Relaxed structures: LaAlGe

Hydrostatic pressure was applied to LaAlGe. The atoms and the lattice relaxed at each pressure.

LaAlGe (I41md), at 0.5 GPa, relaxed in PBEsol (our DFT code):
{"group": "I4_1md", "cell": {"a": 4.299, "c": 14.721}, "sites": [["Al", "4a", 0, 0, 0.8329], ["Ge", "4a", 0, 0, 0.6663], ["La", "4a", 0, 0, 0.2492]]}

LaAlGe (I41md), at 0.5 GPa, relaxed in r2SCAN (our DFT code):
{"group": "I4_1md", "cell": {"a": 4.366, "c": 14.742}, "sites": [["Al", "4a", 0, 0, 0.8329], ["Ge", "4a", 0, 0, 0.6659], ["La", "4a", 0, 0, 0.2497]]}

LaAlGe (I41md), at 1 GPa, relaxed in PBEsol (our DFT code):
{"group": "I4_1md", "cell": {"a": 4.289, "c": 14.701}, "sites": [["Al", "4a", 0, 0, 0.8329], ["Ge", "4a", 0, 0, 0.6663], ["La", "4a", 0, 0, 0.2492]]}

LaAlGe (I41md), at 1 GPa, relaxed in r2SCAN (our DFT code):
{"group": "I4_1md", "cell": {"a": 4.355, "c": 14.722}, "sites": [["Al", "4a", 0, 0, 0.8329], ["Ge", "4a", 0, 0, 0.666], ["La", "4a", 0, 0, 0.2496]]}

LaAlGe (I41md), at 1.5 GPa, relaxed in PBEsol (our DFT code):
{"group": "I4_1md", "cell": {"a": 4.279, "c": 14.681}, "sites": [["Al", "4a", 0, 0, 0.8329], ["Ge", "4a", 0, 0, 0.6664], ["La", "4a", 0, 0, 0.2492]]}

LaAlGe (I41md), at 1.5 GPa, relaxed in PBE+D3(BJ) (VASP):
{"group": "I4_1md", "cell": {"a": 4.279, "c": 14.674}, "sites": [["Al", "4a", 0, 0, 0.8329], ["Ge", "4a", 0, 0, 0.6664], ["La", "4a", 0, 0, 0.2492]]}

LaAlGe (I41md), at 1.5 GPa, relaxed in r2SCAN (our DFT code):
{"group": "I4_1md", "cell": {"a": 4.344, "c": 14.703}, "sites": [["Al", "4a", 0, 0, 0.8329], ["Ge", "4a", 0, 0, 0.666], ["La", "4a", 0, 0, 0.2496]]}
